Relaxed structures: V2Rh3

In V2Rh3, every V atom was replaced by Ti, Nb or Hf. Each began in the structure of V2Rh3, and the atoms and the lattice relaxed within its symmetry.

V2Rh3 (Immm), relaxed in PBEsol (VASP):
{"group": "Immm", "cell": {"a": 2.701, "b": 3.586, "c": 13.743}, "sites": [["Rh", "2a", 0, 0, 0], ["Rh", "4i", 0, 0, 0.1946], ["V", "4i", 0, 0, 0.3949]]}

Ti2Rh3 (started in Immm), relaxed in r2SCAN (VASP):
{"group": "I4/mmm", "cell": {"a": 3.121, "c": 15.123}, "sites": [["Rh", "2a", 0, 0, 0], ["Rh", "4e", 0, 0, 0.1877], ["Ti", "4e", 0, 0, 0.3931]]}

Nb2Rh3 (Immm), relaxed in r2SCAN (VASP):
{"group": "Immm", "cell": {"a": 2.849, "b": 3.758, "c": 14.367}, "sites": [["Nb", "4i", 0, 0, 0.3925], ["Rh", "2a", 0, 0, 0], ["Rh", "4i", 0, 0, 0.198]]}

Hf2Rh3 (Immm), held on the lattice of V2Rh3, relaxed in PBEsol (VASP):
{"group": "Immm", "cell": {"a": 2.701, "b": 3.586, "c": 13.743}, "sites": [["Hf", "4i", 0, 0, 0.3936], ["Rh", "2a", 0, 0, 0], ["Rh", "4i", 0, 0, 0.1993]]}

Hf2Rh3 (Immm), held on the lattice of V2Rh3, relaxed in r2SCAN (VASP):
{"group": "Immm", "cell": {"a": 2.728, "b": 3.57, "c": 13.946}, "sites": [["Hf", "4i", 0, 0, 0.3932], ["Rh", "2a", 0, 0, 0], ["Rh", "4i", 0, 0, 0.1983]]}
